Crystal record: FeNi2ReO6 (R3)

The starting structure is that of Mn2FeWO6 (R3), with Mn replaced by Ni, and W replaced by Re.

Method
VASP relaxed the atoms and the lattice in PBE+U, with PBE PAW potentials (O, Fe_pv, Ni_pv, Re), a 520 eV cutoff, Gaussian smearing of 0.05 eV, U = 5.3 eV on Fe d, U = 6.2 eV on Ni d and 5×5×5 k-points along the computed cell's own vectors. r2SCAN was run once at that geometry, with no U, from the same starting spins. The spins are collinear and spin–orbit coupling is left out, so no moment has an orbital part. An atom's moment is the part within a sphere round it, so the atoms' moments needn't add up to the cell's. In a test, such moments on V to Ni lay typically 0.2 to 0.4 μB from measured ordered moments. In a test, a search of spin orders like the one below ended with antiparallel spins for three in four known antiferromagnets, and with parallel ones for seven in eight ferromagnets.

Computing times, on virtual CPUs of a shared Intel Xeon server
Method | k-points | Work | Runs | Total CPU time
PBE+U (VASP) | 5×5×5 | 1 cell of 10 atoms, relaxed | 24 | 1.9 h
r2SCAN (VASP) | 5×5×5 | 1 cell of 10 atoms, fixed geometry | 1 | 14 min
A total includes any relaxation, mostly from another method's geometry, and further runs for band edges, spin states, other properties or references, whose cells and meshes can differ.

In a metal, r2SCAN tends to overstate moments. The PBE+U formation energy is against the pure elements, each relaxed by the same method but with no U on Fe or Ni. It includes the fitted corrections of Wang et al. (2021) that the Materials Project uses: −0.687 eV for each O, −2.256 eV for each Fe and −2.541 eV for each Ni. In a test on known compounds, such values lay typically 0.05 eV per atom from measured enthalpies, and over 0.18 in one case of ten. It doesn't show whether the crystal is stable against other compounds.

Structure
The crystal is trigonal (R3). Its 10-atom cell in POSCAR format:
FeNi2ReO6
1.0
2.5586 1.4772 4.6651
-2.5586 1.4772 4.6651
0 -2.9544 4.6651
O Fe Ni Re
6 1 2 1
Direct
0.7943 0.3954 0.1136
0.1136 0.7943 0.3954
0.3954 0.1136 0.7943
0.9047 0.2775 0.6277
0.6277 0.9047 0.2775
0.2775 0.6277 0.9047
0.5011 0.5011 0.5011
0.2089 0.2089 0.2089
0.7052 0.7052 0.7052
0.0077 0.0077 0.0077

Spin moments in μB, in the same order of atoms:
PBE+U: 0.07 0.07 0.07 0.00 0.00 0.00 4.16 1.72 −1.76 −1.34
r2SCAN: 0.09 0.09 0.09 0.02 0.02 0.02 3.98 1.57 −1.60 −1.35

Results
Net spin moment of the 10-atom cell: PBE+U gives 3.00 μB, r2SCAN gives 3.00 μB
Formation energy: PBE+U gives −1.555 eV/atom
Volume: PBE+U gives 10.58 Å³ per atom

In PBE+U the state given has antiparallel spins that don't cancel, and no gap or one of under 0.1 eV. Its spins started with sizes of 5 μB on Fe, 1 μB on Ni and 1 μB on Re. The crystal was first relaxed from a start with parallel spins, and two other patterns of signs were then tried at that geometry. The lower lay 13 meV per atom of Fe, Ni or Re below the first state, so it was relaxed in its turn and is the one given. The first had antiparallel spins that don't cancel, with a net moment of 7.00 μB for this cell. An order that wasn't tried may lie lower. The relaxation kept the symmetry of the atoms and their starting spins. Any distortions of under 0.02 Å were then averaged out.